Relaxed structures: AlB5N4P2

In AlB5N4P2, every Al atom was replaced by Ga or In. Each began in the structure of AlB5N4P2, and the atoms and the lattice relaxed within its symmetry.

GaB5N4P2 (Cm), unstable to distortion according to a learned potential, relaxed in rev-vdW-DF2 (VASP):
{"group": "Cm", "cell": {"a": 14.592, "b": 2.816, "c": 9.254, "beta": 126.42}, "sites": [["B", "2a", 0.0705, 0, 0.2265], ["B", "2a", 0.2362, 0.5, 0.3077], ["B", "2a", 0.2695, 0, 0.7317], ["B", "2a", 0.4021, 0, 0.2544], ["B", "2a", 0.4231, 0.5, 0.7448], ["Ga", "2a", 0.0957, 0.5, 0.7371], ["N", "2a", 0.1732, 0, 0.7359], ["N", "2a", 0.1869, 0, 0.2884], ["N", "2a", 0.3177, 0.5, 0.7292], ["N", "2a", 0.4729, 0, 0.7525], ["P", "2a", 0.377, 0.5, 0.3438], ["P", "2a", 0.4753, 0, 0.1479]]}

InB5N4P2 (Cm), unstable to distortion according to a learned potential, relaxed in rev-vdW-DF2 (VASP):
{"group": "Cm", "cell": {"a": 14.217, "b": 2.849, "c": 8.428, "beta": 120.57}, "sites": [["B", "2a", 0.0754, 0.5, 0.4077], ["B", "2a", 0.1036, 0, 0.9529], ["B", "2a", 0.2426, 0.5, 0.2356], ["B", "2a", 0.2593, 0, 0.7775], ["B", "2a", 0.3936, 0.5, 0.0412], ["In", "2a", 0.433, 0, 0.5903], ["N", "2a", 0.0606, 0.5, 0.8664], ["N", "2a", 0.1964, 0, 0.1405], ["N", "2a", 0.3004, 0.5, 0.8558], ["N", "2a", 0.3298, 0.5, 0.4197], ["P", "2a", 0.1404, 0, 0.5407], ["P", "2a", 0.4648, 0, 0.1717]]}
